Relaxed structures: Mo2VSe5Te

Sheets with different numbers of layers were taken from layered Mo2VSe5Te, stacked as in the bulk. Each sheet stands free in vacuum, and its atoms and in-plane lattice relaxed.

Mo2VSe5Te (Cm), spin-polarized, relaxed in rVV10:
{"group": "Cm", "cell": {"a": 16.321, "b": 3.406, "c": 7.692, "beta": 111.85}, "sites": [["Mo", "2a", 0.0583, 0.5, 0.1105], ["Mo", "2a", 0.218, 0, 0.4329], ["Se", "2a", 0.0002, 0.5, 0.7486], ["Se", "2a", 0.0508, 0, 0.3549], ["Se", "2a", 0.1697, 0, 0.0774], ["Se", "2a", 0.3351, 0.5, 0.426], ["Se", "2a", 0.3903, 0, 0.0234], ["Te", "2a", 0.2165, 0.5, 0.7111], ["V", "2a", 0.3939, 0.5, 0.7834]]}

A sheet of Mo2VSe5Te (Cm), 1 layer, spin-polarized, relaxed in r2SCAN+D3(BJ):
9
Lattice="3.3457 0 0 -1.6728 8.7173 0 0 0 16.5388" pbc="T T F"
Te 0 3.851 6.504
Se 1.673 6.843 6.681
Se 1.673 0.944 6.758
Mo 1.673 4.954 8.332
V 0 1.854 8.35
Mo 0 7.707 8.371
Se 0 3.849 9.884
Se 1.673 0.977 9.959
Se 1.673 6.796 10.043

A sheet of Mo2VSe5Te (Cm), 1 layer, spin-polarized, relaxed in rVV10:
9
Lattice="3.3931 0 0 -1.6966 8.8343 0 0 0 16.5388" pbc="T T F"
Te 0 3.898 6.473
Se 1.697 6.934 6.65
Se 1.697 0.961 6.731
V 0 1.881 8.35
Mo 1.697 5.019 8.333
Mo 0 7.812 8.372
Se 0 3.895 9.912
Se 1.697 0.996 9.986
Se 1.697 6.886 10.076

A sheet of Mo2VSe5Te (Cm), 2 layers, spin-polarized, relaxed in r2SCAN+D3(BJ):
18
Lattice="3.3467 0 0 -1.6733 8.7267 0 0 0 23.0922" pbc="T T F"
Te 0 3.86 6.5
Se 1.673 6.856 6.686
Se 1.673 0.957 6.761
Mo 1.673 4.949 8.33
V 0 1.872 8.351
Mo 0 7.731 8.369
Se 0 3.859 9.886
Se 1.673 0.994 9.954
Se 1.673 6.802 10.02
Te 0 7.799 13.082
Se 0 2.064 13.234
Se 1.673 4.889 13.308
Mo 0 0.182 14.894
Mo 1.673 2.933 14.919
V 0 5.797 14.902
Se 0 7.795 16.443
Se 1.673 4.921 16.509
Se 0 2.029 16.597

A sheet of Mo2VSe5Te (Cm), 2 layers, spin-polarized, relaxed in rVV10:
18
Lattice="3.3997 0 0 -1.6999 8.8629 0 0 0 23.0922" pbc="T T F"
Te 0 3.913 6.461
Se 1.7 0.978 6.73
Se 1.7 6.957 6.657
V 0 1.909 8.348
Mo 1.7 5.009 8.325
Mo 0 7.86 8.363
Se 0 3.911 9.909
Se 1.7 1.016 9.971
Se 1.7 6.903 10.033
Te 0 7.92 13.064
Se 0 2.096 13.211
Se 1.7 4.969 13.287
Mo 0 0.186 14.902
Mo 1.7 2.983 14.925
V 0 5.891 14.906
Se 1.7 5.005 16.54
Se 0 7.913 16.478
Se 0 2.062 16.635
